Relaxed structures: PbZrO3

Biaxial strain was applied to PbZrO3 in the (010) plane. Positive strain is tensile. The atoms and the rest of the lattice relaxed, so that the only stress is the imposed one.

PbZrO3 (Amm2), -1.6% biaxial strain in the (010) plane, relaxed in r2SCAN (VASP):
{"group": "Amm2", "cell": {"a": 4.071, "b": 5.969, "c": 5.926}, "sites": [["O", "2a", 0, 0, 0.5592], ["O", "4e", 0.5, 0.2331, 0.7944], ["Pb", "2a", 0, 0, 0.9549], ["Zr", "2b", 0.5, 0, 0.504]]}

PbZrO3 (Amm2), -1.6% biaxial strain in the (010) plane, relaxed in PBEsol (VASP):
{"group": "Amm2", "cell": {"a": 4.052, "b": 5.939, "c": 5.9}, "sites": [["O", "2a", 0, 0, 0.5589], ["O", "4e", 0.5, 0.2324, 0.7939], ["Pb", "2a", 0, 0, 0.9564], ["Zr", "2b", 0.5, 0, 0.5039]]}

PbZrO3 (Amm2), -1.6% biaxial strain in the (010) plane, relaxed in LDA (CP2K):
{"group": "Amm2", "cell": {"a": 4.01, "b": 5.896, "c": 5.841}, "sites": [["O", "2a", 0, 0, 0.5618], ["O", "4e", 0.5, 0.2309, 0.7949], ["Pb", "2a", 0, 0, 0.9531], ["Zr", "2b", 0.5, 0, 0.5024]]}

PbZrO3 (Amm2), -0.8% biaxial strain in the (010) plane, relaxed in r2SCAN (VASP):
{"group": "Amm2", "cell": {"a": 4.104, "b": 5.932, "c": 5.974}, "sites": [["O", "2a", 0, 0, 0.5586], ["O", "4e", 0.5, 0.2337, 0.7951], ["Pb", "2a", 0, 0, 0.9521], ["Zr", "2b", 0.5, 0, 0.506]]}

PbZrO3 (Amm2), -0.8% biaxial strain in the (010) plane, relaxed in PBEsol (VASP):
{"group": "Amm2", "cell": {"a": 4.085, "b": 5.901, "c": 5.947}, "sites": [["O", "2a", 0, 0, 0.5582], ["O", "4e", 0.5, 0.233, 0.7946], ["Pb", "2a", 0, 0, 0.9536], ["Zr", "2b", 0.5, 0, 0.506]]}

PbZrO3 (Amm2), -0.8% biaxial strain in the (010) plane, relaxed in LDA (CP2K):
{"group": "Amm2", "cell": {"a": 4.043, "b": 5.858, "c": 5.888}, "sites": [["O", "2a", 0, 0, 0.5611], ["O", "4e", 0.5, 0.2317, 0.7954], ["Pb", "2a", 0, 0, 0.9505], ["Zr", "2b", 0.5, 0, 0.5047]]}

PbZrO3 (Amm2), +0.8% biaxial strain in the (010) plane, relaxed in r2SCAN (VASP):
{"group": "Amm2", "cell": {"a": 4.171, "b": 5.86, "c": 6.071}, "sites": [["O", "2a", 0, 0, 0.5581], ["O", "4e", 0.5, 0.2348, 0.7967], ["Pb", "2a", 0, 0, 0.9463], ["Zr", "2b", 0.5, 0, 0.5092]]}

PbZrO3 (Amm2), +0.8% biaxial strain in the (010) plane, relaxed in PBEsol (VASP):
{"group": "Amm2", "cell": {"a": 4.151, "b": 5.827, "c": 6.043}, "sites": [["O", "2a", 0, 0, 0.5574], ["O", "4e", 0.5, 0.2341, 0.7961], ["Pb", "2a", 0, 0, 0.9476], ["Zr", "2b", 0.5, 0, 0.5097]]}

PbZrO3 (Amm2), +0.8% biaxial strain in the (010) plane, relaxed in LDA (CP2K):
{"group": "Amm2", "cell": {"a": 4.108, "b": 5.782, "c": 5.983}, "sites": [["O", "2a", 0, 0, 0.5603], ["O", "4e", 0.5, 0.2331, 0.7965], ["Pb", "2a", 0, 0, 0.9449], ["Zr", "2b", 0.5, 0, 0.5087]]}

PbZrO3 (Amm2), +1.6% biaxial strain in the (010) plane, relaxed in r2SCAN (VASP):
{"group": "Amm2", "cell": {"a": 4.204, "b": 5.825, "c": 6.119}, "sites": [["O", "2a", 0, 0, 0.5581], ["O", "4e", 0.5, 0.2353, 0.7975], ["Pb", "2a", 0, 0, 0.9433], ["Zr", "2b", 0.5, 0, 0.5106]]}

PbZrO3 (Amm2), +1.6% biaxial strain in the (010) plane, relaxed in PBEsol (VASP):
{"group": "Amm2", "cell": {"a": 4.184, "b": 5.79, "c": 6.091}, "sites": [["O", "2a", 0, 0, 0.5572], ["O", "4e", 0.5, 0.2347, 0.797], ["Pb", "2a", 0, 0, 0.9446], ["Zr", "2b", 0.5, 0, 0.5113]]}

PbZrO3 (Amm2), +1.6% biaxial strain in the (010) plane, relaxed in LDA (CP2K):
{"group": "Amm2", "cell": {"a": 4.141, "b": 5.745, "c": 6.031}, "sites": [["O", "2a", 0, 0, 0.5601], ["O", "4e", 0.5, 0.2337, 0.7972], ["Pb", "2a", 0, 0, 0.9419], ["Zr", "2b", 0.5, 0, 0.5105]]}

PbZrO3 (Amm2), +1.6% biaxial strain in the (010) plane, other dimensions held, relaxed in r2SCAN (VASP):
{"group": "Amm2", "cell": {"a": 4.204, "b": 5.896, "c": 6.119}, "sites": [["O", "2a", 0, 0, 0.5585], ["O", "4e", 0.5, 0.2354, 0.7984], ["Pb", "2a", 0, 0, 0.9424], ["Zr", "2b", 0.5, 0, 0.5093]]}

PbZrO3 (Amm2), +1.6% biaxial strain in the (010) plane, other dimensions held, relaxed in PBEsol (VASP):
{"group": "Amm2", "cell": {"a": 4.184, "b": 5.864, "c": 6.091}, "sites": [["O", "2a", 0, 0, 0.5574], ["O", "4e", 0.5, 0.2347, 0.7979], ["Pb", "2a", 0, 0, 0.9437], ["Zr", "2b", 0.5, 0, 0.5101]]}

PbZrO3 (Amm2), +1.6% biaxial strain in the (010) plane, other dimensions held, relaxed in LDA (CP2K):
{"group": "Amm2", "cell": {"a": 4.141, "b": 5.82, "c": 6.031}, "sites": [["O", "2a", 0, 0, 0.5603], ["O", "4e", 0.5, 0.2337, 0.7982], ["Pb", "2a", 0, 0, 0.9411], ["Zr", "2b", 0.5, 0, 0.5093]]}
